Relaxed structures: Ge2Si3

In Ge2Si3, every Ge atom was replaced by C or Sn. Each began in the structure of Ge2Si3, and the atoms and the lattice relaxed within its symmetry.

C2Si3 (Imm2), relaxed in r2SCAN:
{"group": "Imm2", "cell": {"a": 2.968, "b": 3.087, "c": 25.881}, "sites": [["C", "2a", 0, 0, 0.0256], ["C", "2b", 0, 0.5, 0.3207], ["C", "2b", 0, 0.5, 0.4909], ["C", "2b", 0, 0.5, 0.9059], ["Si", "2a", 0, 0, 0.2791], ["Si", "2a", 0, 0, 0.4488], ["Si", "2a", 0, 0, 0.6381], ["Si", "2a", 0, 0, 0.864], ["Si", "2b", 0, 0.5, 0.0687], ["Si", "2b", 0, 0.5, 0.708]]}

C2Si3 (Imm2), relaxed in PBEsol:
{"group": "Imm2", "cell": {"a": 2.892, "b": 3.073, "c": 26.52}, "sites": [["C", "2a", 0, 0, 0.0232], ["C", "2b", 0, 0.5, 0.3219], ["C", "2b", 0, 0.5, 0.4906], ["C", "2b", 0, 0.5, 0.9059], ["Si", "2a", 0, 0, 0.2817], ["Si", "2a", 0, 0, 0.4487], ["Si", "2a", 0, 0, 0.6373], ["Si", "2a", 0, 0, 0.8651], ["Si", "2b", 0, 0.5, 0.066], ["Si", "2b", 0, 0.5, 0.7095]]}
